Relaxed structures: Pd4Ge

In Pd4Ge, every Pd atom was replaced by Co, Ni or Pt. Each began in the structure of Pd4Ge, and the atoms and the lattice relaxed within its symmetry.

Pd4Ge (P-1), relaxed in r2SCAN:
{"group": "P-1", "cell": {"a": 5.264, "b": 5.295, "c": 6.555, "alpha": 66.82, "beta": 78.38, "gamma": 62.86}, "sites": [["Ge", "2i", 0.2923, 0.1011, 0.7213], ["Pd", "2i", 0.0043, 0.1826, 0.0998], ["Pd", "2i", 0.1675, 0.4196, 0.3251], ["Pd", "2i", 0.2928, 0.7872, 0.4974], ["Pd", "2i", 0.4764, 0.3024, 0.9207]]}

Co4Ge (C2/c), spin-polarized, relaxed in PBEsol:
{"group": "C2/c", "cell": {"a": 4.692, "b": 11.155, "c": 4.696, "beta": 117.17}, "sites": [["Co", "4e", 0, 0.2519, 0.75], ["Co", "4e", 0, 0.3483, 0.25], ["Co", "8f", 0.2407, 0.4601, 0.9992], ["Ge", "4e", 0, 0.1452, 0.25]]}

Ni4Ge (P-1), relaxed in r2SCAN:
{"group": "P-1", "cell": {"a": 4.298, "b": 4.964, "c": 5.714, "alpha": 104.09, "beta": 97.12, "gamma": 108.28}, "sites": [["Ge", "2i", 0.3847, 0.0617, 0.28], ["Ni", "2i", 0.0165, 0.7542, 0.5038], ["Ni", "2i", 0.196, 0.6455, 0.8969], ["Ni", "2i", 0.2028, 0.1596, 0.8997], ["Ni", "2i", 0.4074, 0.5662, 0.3059]]}

Pt4Ge (P-1), relaxed in r2SCAN:
{"group": "P-1", "cell": {"a": 5.353, "b": 5.538, "c": 6.509, "alpha": 106.93, "beta": 97.63, "gamma": 118.1}, "sites": [["Ge", "2i", 0.1343, 0.8491, 0.728], ["Pt", "2i", 0.1094, 0.2829, 0.6735], ["Pt", "2i", 0.2827, 0.2841, 0.1048], ["Pt", "2i", 0.2902, 0.7696, 0.0785], ["Pt", "2i", 0.4431, 0.7345, 0.5107]]}

Ni4Ge (P-1), held on the lattice of Pd4Ge, relaxed in PBEsol:
{"group": "P-1", "cell": {"a": 5.224, "b": 5.268, "c": 6.495, "alpha": 67.01, "beta": 78.07, "gamma": 62.39}, "sites": [["Ge", "2i", 0.2742, 0.1201, 0.7223], ["Ni", "2i", 0.0061, 0.782, 0.9267], ["Ni", "2i", 0.1858, 0.3936, 0.317], ["Ni", "2i", 0.2863, 0.803, 0.5062], ["Ni", "2i", 0.4805, 0.2994, 0.9372]]}
